Relaxed structures: Ag2SnSeTe2

In Ag2SnSeTe2, one Ag atom in 12 was replaced by Cu or Cd. All runs used one cell of 36 atoms, in which the atoms and the lattice relaxed.

Ag2SnSeTe2 (Cm), relaxed in PBEsol:
{"group": "Cm", "cell": {"a": 7.588, "b": 13.374, "c": 7.219, "beta": 90.08}, "sites": [["Ag", "4b", 0.1721, 0.1583, 0.0005], ["Ag", "4b", 0.3277, 0.3417, 0.5005], ["Se", "2a", 0.1665, 0.5, 0.6319], ["Se", "2a", 0.3337, 0, 0.1317], ["Sn", "2a", 0.1601, 0.5, 0.0045], ["Sn", "2a", 0.3398, 0, 0.5043], ["Te", "4b", 0.1696, 0.1688, 0.6231], ["Te", "4b", 0.3306, 0.3312, 0.123]]}

Ag2SnSeTe2 (Cm), relaxed in r2SCAN:
{"group": "Cm", "cell": {"a": 7.693, "b": 13.551, "c": 7.288, "beta": 90.04}, "sites": [["Ag", "4b", 0.1676, 0.1569, 0.0002], ["Ag", "4b", 0.332, 0.3428, 0.5003], ["Se", "2a", 0.1608, 0.5, 0.6365], ["Se", "2a", 0.3399, 0, 0.1365], ["Sn", "2a", 0.1593, 0.5, 0.0055], ["Sn", "2a", 0.3411, 0, 0.5055], ["Te", "4b", 0.1752, 0.167, 0.6204], ["Te", "4b", 0.3247, 0.3329, 0.1204]]}

Cu substituting for Ag in Ag2SnSeTe2 (Cm), 1 in 12, relaxed in PBEsol:
36
Lattice="-0.0038 -7.5758 -7.2232 -6.6582 3.7514 -7.1884 6.6507 3.7514 -7.1815" pbc="T T T"
Te -2.264 -1.329 -17.126
Se -0.011 2.449 -17.046
Te 2.228 -1.355 -16.931
Ag -2.086 -1.383 -14.403
Cu 2.086 -1.387 -14.381
Sn -0.004 2.49 -14.353
Te 4.272 -2.467 -13.566
Te 2.222 1.053 -13.58
Te -4.44 -2.533 -13.499
Se 0.137 -2.492 -13.538
Te -2.263 1.205 -13.503
Se 0.003 4.98 -13.414
Ag 2.134 1.253 -10.86
Ag -4.549 -2.566 -10.774
Sn 0.029 -2.571 -10.819
Ag 4.536 -2.497 -10.85
Ag -2.097 1.258 -10.787
Sn 0.006 4.959 -10.731
Se -0.002 -5.037 -9.866
Te -2.244 -1.331 -9.923
Te 2.261 -1.304 -9.883
Te -4.4 2.459 -9.897
Se 0.022 2.471 -9.861
Te 4.402 2.478 -9.899
Sn -0.043 -4.99 -7.182
Ag -2.182 -1.315 -7.187
Ag 2.091 -1.338 -7.166
Ag -4.55 2.464 -7.181
Ag 4.554 2.494 -7.171
Sn 0.026 2.563 -7.176
Se -0.039 -2.523 -6.253
Te 2.26 1.25 -6.306
Te -2.24 1.282 -6.288
Sn 0.002 -2.574 -3.571
Ag -2.139 1.336 -3.562
Ag 2.088 1.291 -3.59

Cu substituting for Ag in Ag2SnSeTe2 (Cm), 1 in 12, relaxed in r2SCAN:
36
Lattice="-0.0022 -7.6619 -7.279 -6.7433 3.8215 -7.2713 6.7251 3.8134 -7.2587" pbc="T T T"
Te -2.265 -1.348 -17.309
Se -0.018 2.564 -17.19
Te 2.225 -1.373 -17.108
Cu 2.095 -1.364 -14.525
Ag -2.111 -1.344 -14.54
Sn -0.013 2.544 -14.5
Te 4.333 -2.44 -13.714
Te 2.216 1.118 -13.74
Te -2.283 1.294 -13.658
Te -4.544 -2.491 -13.648
Se 0.144 -2.531 -13.633
Se 0.01 5.01 -13.522
Ag 4.601 -2.545 -10.956
Ag 2.156 1.269 -10.975
Ag -4.618 -2.61 -10.882
Sn 0.035 -2.588 -10.909
Ag -2.105 1.265 -10.901
Sn 0.004 5.03 -10.838
Te -2.246 -1.364 -10.042
Te 2.269 -1.331 -9.996
Te -4.478 2.476 -10.032
Te 4.48 2.504 -10.013
Se 0.002 -5.04 -9.925
Se 0.023 2.565 -9.926
Ag -2.217 -1.268 -7.257
Ag -4.637 2.552 -7.279
Sn -0.059 -5.027 -7.242
Ag 2.088 -1.315 -7.238
Sn 0.029 2.626 -7.243
Ag 4.631 2.556 -7.24
Te 2.261 1.319 -6.383
Te -2.254 1.38 -6.375
Se -0.056 -2.579 -6.276
Sn -0.001 -2.609 -3.595
Ag -2.155 1.342 -3.607
Ag 2.105 1.286 -3.624

Cd substituting for Ag in Ag2SnSeTe2 (Cm), 1 in 12, relaxed in PBEsol:
36
Lattice="-0.0013 -7.6128 -7.3094 -6.6586 3.7919 -7.2955 6.6606 3.7947 -7.2959" pbc="T T T"
Te 2.264 -1.288 -17.442
Te -2.291 -1.268 -17.338
Se -0.018 2.533 -17.331
Ag -2.127 -1.35 -14.623
Cd 2.158 -1.297 -14.645
Sn -0.062 2.568 -14.622
Te -4.404 -2.577 -13.678
Se -0.012 -2.593 -13.676
Te 4.451 -2.626 -13.675
Te -2.256 1.216 -13.665
Te 2.249 1.337 -13.676
Se 0.021 5.011 -13.613
Ag -4.546 -2.451 -10.959
Sn 0.008 -2.561 -10.918
Ag 4.498 -2.472 -10.948
Ag -2.106 1.326 -10.944
Ag 2.124 1.279 -10.943
Sn -0.059 5.007 -10.911
Se -0.004 -5.028 -9.966
Te -2.253 -1.261 -10.041
Te 2.245 -1.269 -9.979
Te -4.407 2.527 -10.037
Se 0.015 2.527 -9.99
Te 4.41 2.512 -10.043
Sn 0.024 -5.027 -7.272
Ag -2.079 -1.29 -7.324
Ag 4.565 2.389 -7.324
Ag -4.562 2.462 -7.318
Sn 0.024 2.532 -7.302
Ag 2.111 -1.351 -7.248
Te 2.256 1.246 -6.362
Te -2.242 1.29 -6.379
Se -0.019 -2.558 -6.313
Ag -2.043 1.296 -3.655
Sn 0.007 -2.57 -3.628
Ag 2.074 1.327 -3.637

Cd substituting for Ag in Ag2SnSeTe2 (Cm), 1 in 12, relaxed in r2SCAN:
36
Lattice="-0.0022 -7.7144 -7.3886 -6.7375 3.8453 -7.3782 6.7373 3.8478 -7.3768" pbc="T T T"
Te 2.285 -1.339 -17.621
Te -2.317 -1.331 -17.54
Se -0.022 2.6 -17.506
Ag -2.169 -1.344 -14.781
Cd 2.183 -1.303 -14.799
Sn -0.057 2.61 -14.782
Te 2.256 1.366 -13.852
Te -4.493 -2.587 -13.832
Se -0.001 -2.645 -13.825
Te 4.515 -2.628 -13.829
Te -2.259 1.271 -13.835
Se 0.021 5.026 -13.71
Ag -4.599 -2.51 -11.066
Ag -2.12 1.331 -11.07
Ag 2.144 1.29 -11.073
Sn 0.006 -2.602 -11.037
Ag 4.545 -2.542 -11.049
Sn -0.055 5.09 -11.009
Te -2.252 -1.298 -10.166
Te -4.494 2.524 -10.176
Te 4.494 2.522 -10.175
Te 2.241 -1.302 -10.112
Se 0.016 2.617 -10.067
Se -0.006 -5.047 -10.026
Ag -2.086 -1.271 -7.405
Ag 4.647 2.44 -7.412
Ag -4.656 2.52 -7.418
Sn 0.024 2.597 -7.386
Sn 0.017 -5.093 -7.335
Ag 2.128 -1.34 -7.336
Te 2.254 1.311 -6.463
Te -2.246 1.363 -6.482
Se -0.02 -2.639 -6.353
Sn 0.003 -2.63 -3.668
Ag -2.025 1.292 -3.72
Ag 2.058 1.315 -3.696
